Tetragonal SnSiC2 from first principles

The starting structure is that of SiC (F-43m), with 1/2 of the Si replaced by Sn in one ordered arrangement.

Structure relaxed by PBE in the program VASP. Also run on that structure: the hybrid HSE06@PBE (GPAW). Relaxed separately: the machine-learned potential PET-OMat-S.

Computing times, on virtual CPUs of a shared server
Method | k-points | One run
PBE (VASP) | 7×7×7 | not given
HSE06@PBE (GPAW) | 4×4×4 | 2.9 min on 2 CPUs
PET-OMat-S | n/a | under 1 s on 1 CPU
One run is the wall time to compute the 8-atom cell from scratch, at fixed geometry with those k-points, plus any analysis of its bands, orbitals and charges, which differs between methods.

The formation energy's elemental references include diamond-cubic C. The hardness isn't simulated, but is estimated as 0.151 times the shear modulus, by Teter's empirical rule. In tests on known covalent crystals, that was typically within 20% of the measured hardness, and at times 50% off. It leaves out the hardening of real samples by alloying, dopants and other defects.

The crystal is tetragonal, I-42d (No. 122), with a = 4.744 Å, c = 9.314 Å. Its sites are C 8d (0.302, 1/4, 0.125); Si 4b (0, 0, 1/2); Sn 4a (0, 0, 0). Si has 4 C at 1.91 Å; Sn has 4 C at 2.19 Å.

Band gap (eV): PBE gives 1.31, HSE06@PBE gives 2.09
Formation energy (eV/atom): PBE gives 0.276, PET-OMat-S gives 0.277
Volume per atom (Å³): PBE gives 13.10, PET-OMat-S gives 13.10
Bulk modulus (GPa): PBE gives 165, PET-OMat-S gives 161
Vickers hardness estimate (GPa): PBE gives 19.1, PET-OMat-S gives 18.5
Harmonic-mean electron mass (m_e): PBE gives 0.289
Harmonic-mean hole mass (m_e): PBE gives 0.40
Shear modulus (GPa): PBE gives 127, PET-OMat-S gives 122
Debye temperature from elasticity (K): PBE gives 674, PET-OMat-S gives 662

In PBE the gap is direct; the valence edge is mainly C p.

At 0 K, PBE finds no imaginary vibration at the zone centre. In PBE it is unstable against its elements.